Relaxed structures: Lu2TaNbSe8

In Lu2TaNbSe8, every Lu atom was replaced by Sc, Y or La. Each began in the structure of Lu2TaNbSe8, and the atoms and the lattice relaxed within its symmetry.

Lu2TaNbSe8 (C2), relaxed in BEEF-vdW (VASP):
{"group": "C2", "cell": {"a": 8.153, "b": 14.211, "c": 6.453, "beta": 126.67}, "sites": [["Lu", "2a", 0, 0.8719, 0], ["Lu", "2b", 0, 0.1283, 0.5], ["Nb", "2a", 0, 0.4146, 0], ["Se", "4c", 0.1302, 0.2911, 0.8675], ["Se", "4c", 0.1315, 0.7087, 0.3703], ["Se", "4c", 0.2391, 0.0355, 0.0094], ["Se", "4c", 0.2408, 0.9655, 0.5086], ["Ta", "2b", 0, 0.5837, 0.5]]}

Sc2TaNbSe8 (C2), relaxed in PBEsol (our DFT code):
{"group": "C2", "cell": {"a": 7.739, "b": 13.591, "c": 6.255, "beta": 125.97}, "sites": [["Nb", "2a", 0, 0.4181, 0], ["Sc", "2a", 0, 0.8686, 0], ["Sc", "2b", 0, 0.1317, 0.5], ["Se", "4c", 0.1201, 0.2888, 0.8455], ["Se", "4c", 0.1216, 0.711, 0.3489], ["Se", "4c", 0.2276, 0.0356, 0.0015], ["Se", "4c", 0.2285, 0.9652, 0.5009], ["Ta", "2b", 0, 0.5804, 0.5]]}

Sc2TaNbSe8 (C2), relaxed in HSE06 (our DFT code):
{"group": "C2", "cell": {"a": 7.882, "b": 13.79, "c": 6.317, "beta": 126.6}, "sites": [["Nb", "2a", 0, 0.4158, 0], ["Sc", "2a", 0, 0.8707, 0], ["Sc", "2b", 0, 0.1297, 0.5], ["Se", "4c", 0.1294, 0.2909, 0.8595], ["Se", "4c", 0.1311, 0.709, 0.3619], ["Se", "4c", 0.2312, 0.0347, 0.0033], ["Se", "4c", 0.2327, 0.9659, 0.5031], ["Ta", "2b", 0, 0.5826, 0.5]]}

Y2TaNbSe8 (C2), relaxed in HSE06 (our DFT code):
{"group": "C2", "cell": {"a": 8.133, "b": 14.151, "c": 6.399, "beta": 126.31}, "sites": [["Nb", "2a", 0, 0.4149, 0], ["Se", "4c", 0.1252, 0.292, 0.8638], ["Se", "4c", 0.1271, 0.7081, 0.3663], ["Se", "4c", 0.2441, 0.0344, 0.0128], ["Se", "4c", 0.2461, 0.9662, 0.5125], ["Ta", "2b", 0, 0.5837, 0.5], ["Y", "2a", 0, 0.8709, 0], ["Y", "2b", 0, 0.129, 0.5]]}

La2TaNbSe8 (C2), relaxed in PBEsol (our DFT code):
{"group": "C2", "cell": {"a": 8.226, "b": 14.255, "c": 6.417, "beta": 124.83}, "sites": [["La", "2a", 0, 0.8707, 0], ["La", "2b", 0, 0.1287, 0.5], ["Nb", "2a", 0, 0.4178, 0], ["Se", "4c", 0.1172, 0.2923, 0.8583], ["Se", "4c", 0.1195, 0.7079, 0.3627], ["Se", "4c", 0.2414, 0.4643, 0.4794], ["Se", "4c", 0.2428, 0.5365, 0.9783], ["Ta", "2b", 0, 0.5809, 0.5]]}

La2TaNbSe8 (C2), relaxed in BEEF-vdW (VASP):
{"group": "C2", "cell": {"a": 8.502, "b": 14.577, "c": 6.556, "beta": 125.66}, "sites": [["La", "2a", 0, 0.8716, 0], ["La", "2b", 0, 0.1281, 0.5], ["Nb", "2a", 0, 0.4153, 0], ["Se", "4c", 0.1273, 0.2929, 0.8758], ["Se", "4c", 0.1291, 0.707, 0.3789], ["Se", "4c", 0.2394, 0.4651, 0.4763], ["Se", "4c", 0.2417, 0.5359, 0.9753], ["Ta", "2b", 0, 0.5832, 0.5]]}

La2TaNbSe8 (C2), relaxed in HSE06 (our DFT code):
{"group": "C2", "cell": {"a": 8.416, "b": 14.455, "c": 6.474, "beta": 125.59}, "sites": [["La", "2a", 0, 0.8708, 0], ["La", "2b", 0, 0.1286, 0.5], ["Nb", "2a", 0, 0.4155, 0], ["Se", "4c", 0.1253, 0.2938, 0.8731], ["Se", "4c", 0.1277, 0.7065, 0.3765], ["Se", "4c", 0.2383, 0.4658, 0.4766], ["Se", "4c", 0.2406, 0.5349, 0.976], ["Ta", "2b", 0, 0.5831, 0.5]]}

La2TaNbSe8 (C2), relaxed in rev-vdW-DF2 (CP2K):
{"group": "C2", "cell": {"a": 8.399, "b": 14.417, "c": 6.524, "beta": 125.38}, "sites": [["La", "2a", 0, 0.8707, 0], ["La", "2b", 0, 0.1286, 0.5], ["Nb", "2a", 0, 0.4165, 0], ["Se", "4c", 0.124, 0.2912, 0.8716], ["Se", "4c", 0.126, 0.7086, 0.3758], ["Se", "4c", 0.2405, 0.4644, 0.4786], ["Se", "4c", 0.2425, 0.5368, 0.977], ["Ta", "2b", 0, 0.5821, 0.5]]}

La2TaNbSe8 (C2), held on the lattice of Lu2TaNbSe8, relaxed in r2SCAN (our DFT code):
{"group": "C2", "cell": {"a": 8.088, "b": 14.031, "c": 6.394, "beta": 126.78}, "sites": [["La", "2a", 0, 0.8703, 0], ["La", "2b", 0, 0.1291, 0.5], ["Nb", "2a", 0, 0.4158, 0], ["Se", "4c", 0.1236, 0.2876, 0.8751], ["Se", "4c", 0.1252, 0.7124, 0.3782], ["Se", "4c", 0.2462, 0.4641, 0.4816], ["Se", "4c", 0.2484, 0.5368, 0.9806], ["Ta", "2b", 0, 0.5828, 0.5]]}

La2TaNbSe8 (C2), held on the lattice of Lu2TaNbSe8, relaxed in PBEsol (our DFT code):
{"group": "C2", "cell": {"a": 7.887, "b": 13.842, "c": 6.316, "beta": 126.01}, "sites": [["La", "2a", 0, 0.8708, 0], ["La", "2b", 0, 0.1286, 0.5], ["Nb", "2a", 0, 0.4187, 0], ["Se", "4c", 0.1134, 0.2872, 0.8597], ["Se", "4c", 0.1155, 0.713, 0.3636], ["Se", "4c", 0.2485, 0.0385, 0.0167], ["Se", "4c", 0.2499, 0.4622, 0.484], ["Ta", "2b", 0, 0.58, 0.5]]}

La2TaNbSe8 (C2), held on the lattice of Lu2TaNbSe8, relaxed in HSE06 (our DFT code):
{"group": "C2", "cell": {"a": 8.068, "b": 14.051, "c": 6.376, "beta": 126.59}, "sites": [["La", "2a", 0, 0.8706, 0], ["La", "2b", 0, 0.129, 0.5], ["Nb", "2a", 0, 0.4157, 0], ["Se", "4c", 0.1206, 0.2888, 0.8704], ["Se", "4c", 0.1227, 0.7115, 0.3734], ["Se", "4c", 0.2458, 0.4644, 0.4815], ["Se", "4c", 0.2477, 0.5361, 0.9813], ["Ta", "2b", 0, 0.5829, 0.5]]}
